Crystal record: Ba3Sc2Cu2O5Se2 (I4/mmm)

Ba3Sc2Cu2O5Se2 was derived from Ba3Sc2Cu2O5S2 (I4/mmm) by replacing S by Se.

We optimised the atoms and lattice with plane-wave HSE06, keeping the symmetry. For comparison we relaxed it with r2SCAN.

Computing times, on virtual CPUs of a shared AMD EPYC server
Method | k-points | One run
HSE06 | 5×5×5 | 37 s on 6 CPUs
r2SCAN | 6×6×6 | 83 s on 1 CPU
r2SCAN (second run) | 6×6×6 | 47 s on 1 CPU
One run is the wall time to compute the 14-atom cell from scratch, at fixed geometry with those k-points, plus any analysis of its bands, orbitals and charges, which differs between methods. Semilocal runs correct the energies, forces and stresses of HSE06 for a coarse k-mesh, and a single run's time leaves them out.

The crystal is tetragonal (I4/mmm). Its primitive cell in extended XYZ format, in Å:
14
Lattice="0 0 -4.1723 0 -4.1723 0 -13.9556 2.0861 -2.0861" pbc="T T T"
O 0 -2.086 -2.086
O -11.709 -2.086 -4.172
O -2.246 0 -2.086
O -11.709 0 -2.086
O -2.246 -2.086 -4.172
Se -5.541 -2.086 -2.086
Se -8.415 0 -4.172
Sc -1.973 -2.086 -2.086
Sc -11.983 0 -4.172
Cu -6.978 -2.086 -4.172
Cu -6.978 0 -2.086
Ba 0 0 0
Ba -10.013 -2.086 -2.086
Ba -3.943 0 -4.172

Property | Method and value
Band gap (eV) | HSE06 gives 2.87, r2SCAN gives 1.97
Formation energy (eV/atom) | HSE06 gives −2.547, r2SCAN gives −2.631
Volume per atom (Å³) | HSE06 gives 17.35, r2SCAN gives 17.34
Harmonic-mean electron mass (m_e) | r2SCAN gives 0.422

In HSE06 the gap is direct.

The measured lattice constant a is 4.18127 Å (Limburn et al., 2022; the middle of 5 reports), while HSE06 gives 4.172 Å. The measured lattice constant c is 27.7132 Å (Limburn et al., 2022; the middle of 4 reports), while HSE06 gives 27.911 Å. The measured volume per atom is 17.3 Å³ (Limburn et al., 2022; the middle of 3 reports), while HSE06 gives 17.35 Å³. The measured band gap is 3.09 eV (Limburn et al., 2022; the middle of 5 reports), while HSE06 gives 2.87 eV.

At 0 K, HSE06 finds no imaginary vibration at the zone centre, though PBEsol in a DFT program finds it unstable against strain.